Relaxed structures: MgHg2Zn2Te5

Films of MgHg2Zn2Te5 with (100) faces were cut to different thicknesses. Each has the bulk's composition, and bare surfaces. Indices refer to the conventional cell of the ordered crystal (Imm2). On the tetragonal axes of the simpler crystal in which Mg and Zn aren't told apart, (100) is of the type {100}. The in-plane lattice was held at the bulk's, and all atoms relaxed.

The (100) surface of MgHg2Zn2Te5 (Imm2), 4.4 Å film, relaxed in HSE06:
20
Lattice="4.5071 0 0 0 31.9676 0 0 0 15.2242" pbc="T T F"
Te 0 30.602 5.979
Te 0 11.513 6.16
Te 0 24.13 6.281
Te 0 17.804 6.403
Te 0 5.026 6.503
Mg 2.254 31.726 7.042
Zn 2.254 18.897 7.242
Hg 2.254 12.675 7.309
Hg 2.254 25.353 7.347
Zn 2.254 6.086 7.389
Zn 0 22.07 7.835
Hg 0 9.369 7.877
Hg 0 28.659 7.915
Zn 0 2.913 7.982
Mg 0 15.742 8.182
Te 2.254 21.009 8.721
Te 2.254 1.821 8.821
Te 2.254 8.146 8.943
Te 2.254 27.497 9.065
Te 2.254 14.618 9.245

The (100) surface of MgHg2Zn2Te5 (Imm2), 4.4 Å film, relaxed in PBEsol:
20
Lattice="4.4621 0 0 0 31.738 0 0 0 15.2242" pbc="T T F"
Te 0 30.471 5.981
Te 0 11.466 6.199
Te 0 17.729 6.3
Te 0 4.906 6.443
Te 0 23.88 6.374
Mg 2.231 31.549 7.131
Zn 2.231 18.759 7.208
Zn 2.231 5.969 7.311
Hg 2.231 12.629 7.358
Hg 2.231 25.136 7.404
Hg 0 9.267 7.82
Zn 0 21.838 7.913
Hg 0 28.498 7.867
Zn 0 2.89 8.016
Mg 0 15.68 8.093
Te 2.231 8.011 8.85
Te 2.231 20.775 8.781
Te 2.231 1.86 8.924
Te 2.231 27.335 9.025
Te 2.231 14.602 9.243

The (100) surface of MgHg2Zn2Te5 (Imm2), 4.4 Å film, relaxed in r2SCAN:
20
Lattice="4.4947 0 0 0 32.0213 0 0 0 15.2242" pbc="T T F"
Te 0 30.611 5.98
Te 0 11.514 6.101
Te 0 24.191 6.259
Te 0 5.074 6.545
Te 0 17.846 6.452
Mg 2.247 31.751 7.041
Hg 2.247 12.671 7.286
Zn 2.247 18.938 7.271
Zn 2.247 6.12 7.432
Hg 2.247 25.405 7.368
Zn 0 22.131 7.792
Hg 0 9.395 7.857
Hg 0 28.682 7.938
Zn 0 2.928 7.953
Mg 0 15.74 8.183
Te 2.247 21.085 8.68
Te 2.247 1.836 8.773
Te 2.247 8.181 8.965
Te 2.247 27.525 9.123
Te 2.247 14.6 9.244

The (100) surface of MgHg2Zn2Te5 (Imm2), 6.7 Å film, relaxed in HSE06:
30
Lattice="4.5071 0 0 0 31.9676 0 0 0 17.4484" pbc="T T F"
Te 0 11.101 6.231
Te 0 30.499 6.192
Te 0 17.817 6.334
Te 0 4.772 6.402
Te 0 23.773 6.37
Mg 2.253 31.868 6.837
Hg 2.253 12.531 6.922
Zn 2.253 5.986 7.008
Zn 2.253 19.005 6.997
Hg 2.253 25.24 6.99
Te 2.253 1.92 8.724
Zn 0 3.459 8.724
Te 2.253 7.964 8.724
Hg 0 9.768 8.724
Te 2.253 14.66 8.724
Mg 0 16.36 8.724
Te 2.253 20.981 8.724
Zn 0 22.529 8.724
Te 2.253 27.42 8.724
Hg 0 29.231 8.724
Zn 2.253 5.986 10.44
Hg 2.253 12.531 10.526
Zn 2.253 19.005 10.451
Hg 2.253 25.24 10.458
Mg 2.253 31.868 10.611
Te 0 4.772 11.047
Te 0 17.817 11.114
Te 0 23.773 11.079
Te 0 11.101 11.217
Te 0 30.499 11.256

The (100) surface of MgHg2Zn2Te5 (Imm2), 6.7 Å film, relaxed in PBEsol:
30
Lattice="4.4621 0 0 0 31.738 0 0 0 17.4484" pbc="T T F"
Te 0 11.001 6.239
Te 0 30.256 6.184
Te 0 17.714 6.334
Te 0 4.734 6.42
Te 0 23.577 6.393
Mg 2.231 31.639 6.868
Hg 2.231 12.424 6.967
Zn 2.231 18.864 7.05
Hg 2.231 25.043 7.047
Zn 2.231 5.925 7.061
Te 2.231 1.947 8.724
Zn 0 3.461 8.724
Te 2.231 7.912 8.724
Hg 0 9.707 8.724
Te 2.231 14.565 8.724
Mg 0 16.275 8.724
Te 2.231 20.849 8.724
Zn 0 22.367 8.724
Te 2.231 27.247 8.724
Hg 0 29.056 8.724
Zn 2.231 5.925 10.387
Zn 2.231 18.864 10.399
Hg 2.231 25.043 10.401
Hg 2.231 12.424 10.481
Mg 2.231 31.639 10.58
Te 0 4.734 11.028
Te 0 17.714 11.115
Te 0 23.577 11.055
Te 0 11.001 11.21
Te 0 30.256 11.265

The (100) surface of MgHg2Zn2Te5 (Imm2), 6.7 Å film, relaxed in r2SCAN:
30
Lattice="4.4947 0 0 0 32.0213 0 0 0 17.4484" pbc="T T F"
Te 0 11.105 6.219
Te 0 30.564 6.172
Te 0 17.871 6.339
Te 0 4.777 6.414
Te 0 23.787 6.383
Mg 2.247 31.935 6.833
Hg 2.247 12.539 6.949
Zn 2.247 5.972 7.044
Zn 2.247 19.035 7.027
Hg 2.247 25.267 7.028
Te 2.247 1.933 8.724
Zn 0 3.468 8.724
Te 2.247 7.961 8.724
Hg 0 9.797 8.724
Te 2.247 14.697 8.724
Mg 0 16.402 8.724
Te 2.247 21.018 8.724
Zn 0 22.556 8.724
Te 2.247 27.484 8.724
Hg 0 29.325 8.724
Zn 2.247 5.972 10.405
Zn 2.247 19.035 10.421
Hg 2.247 25.267 10.42
Hg 2.247 12.539 10.499
Mg 2.247 31.935 10.615
Te 0 4.777 11.034
Te 0 17.871 11.11
Te 0 23.787 11.066
Te 0 11.105 11.229
Te 0 30.564 11.277

The (100) surface of MgHg2Zn2Te5 (Imm2), 8.9 Å film, relaxed in HSE06:
40
Lattice="4.5071 0 0 0 31.9676 0 0 0 19.6726" pbc="T T F"
Te 0 30.582 6.063
Te 0 11.219 6.173
Te 0 17.847 6.229
Te 0 23.718 6.279
Te 0 4.808 6.428
Zn 2.253 18.949 7.021
Mg 2.253 31.788 7.028
Hg 2.253 12.565 7.089
Hg 2.253 25.112 7.069
Zn 2.253 5.955 7.16
Hg 0 28.891 8.254
Hg 0 9.598 8.416
Mg 0 16.249 8.498
Zn 0 22.378 8.535
Zn 0 3.39 8.655
Te 2.253 1.893 8.83
Te 2.253 20.893 8.776
Te 2.253 27.266 8.789
Te 2.253 7.924 8.873
Te 2.253 14.636 8.894
Te 0 17.877 10.843
Te 0 23.908 10.8
Te 0 30.62 10.778
Te 0 4.909 10.897
Te 0 11.283 10.884
Zn 2.253 19.374 11.018
Zn 2.253 6.394 11.137
Mg 2.253 0.265 11.175
Hg 2.253 25.582 11.257
Hg 2.253 12.907 11.418
Zn 0 21.939 12.513
Hg 0 9.128 12.603
Mg 0 15.804 12.644
Hg 0 28.548 12.584
Zn 0 2.965 12.651
Te 2.253 20.791 13.245
Te 2.253 1.863 13.443
Te 2.253 7.734 13.394
Te 2.253 27.203 13.5
Te 2.253 14.598 13.61

The (100) surface of MgHg2Zn2Te5 (Imm2), 8.9 Å film, relaxed in PBEsol:
40
Lattice="4.4621 0 0 0 31.738 0 0 0 19.6726" pbc="T T F"
Te 0 30.342 6.067
Te 0 11.131 6.203
Te 0 17.761 6.229
Te 0 23.519 6.314
Te 0 4.769 6.463
Zn 2.231 18.824 7.069
Hg 2.231 24.908 7.133
Mg 2.231 31.512 7.122
Zn 2.231 5.892 7.219
Hg 2.231 12.459 7.152
Hg 0 28.696 8.274
Hg 0 9.532 8.449
Mg 0 16.166 8.492
Zn 0 22.216 8.56
Zn 0 3.381 8.674
Te 2.231 20.756 8.796
Te 2.231 27.071 8.816
Te 2.231 1.913 8.851
Te 2.231 7.859 8.894
Te 2.231 14.54 8.933
Te 0 30.409 10.74
Te 0 17.782 10.822
Te 0 23.728 10.778
Te 0 4.887 10.876
Te 0 11.202 10.857
Zn 2.231 19.25 10.998
Zn 2.231 6.347 11.113
Mg 2.231 0.297 11.18
Hg 2.231 25.401 11.223
Hg 2.231 12.827 11.398
Hg 0 9.039 12.54
Zn 0 21.761 12.454
Hg 0 28.328 12.521
Zn 0 2.955 12.604
Mg 0 15.643 12.55
Te 2.231 20.638 13.21
Te 2.231 1.892 13.443
Te 2.231 7.65 13.359
Te 2.231 27 13.47
Te 2.231 14.473 13.606

The (100) surface of MgHg2Zn2Te5 (Imm2), 8.9 Å film, relaxed in r2SCAN:
40
Lattice="4.4947 0 0 0 32.0213 0 0 0 19.6726" pbc="T T F"
Te 0 30.657 6.044
Te 0 11.241 6.154
Te 0 17.909 6.228
Te 0 23.742 6.296
Te 0 4.816 6.455
Zn 2.247 18.987 7.036
Mg 2.247 31.844 7.05
Hg 2.247 12.581 7.129
Hg 2.247 25.141 7.13
Zn 2.247 5.943 7.201
Hg 0 28.927 8.206
Hg 0 9.587 8.368
Mg 0 16.29 8.488
Zn 0 22.401 8.532
Zn 0 3.402 8.673
Te 2.247 1.913 8.838
Te 2.247 20.929 8.774
Te 2.247 27.32 8.824
Te 2.247 7.917 8.888
Te 2.247 14.678 8.908
Te 0 11.309 10.849
Te 0 17.923 10.835
Te 0 23.928 10.784
Te 0 30.689 10.764
Te 0 4.918 10.898
Zn 2.247 19.413 10.999
Zn 2.247 6.39 11.141
Mg 2.247 0.28 11.185
Hg 2.247 25.598 11.305
Hg 2.247 12.916 11.467
Hg 0 9.13 12.542
Zn 0 21.954 12.472
Hg 0 28.591 12.544
Zn 0 2.977 12.637
Mg 0 15.833 12.623
Te 2.247 20.826 13.218
Te 2.247 1.899 13.444
Te 2.247 7.731 13.377
Te 2.247 27.251 13.518
Te 2.247 14.646 13.629
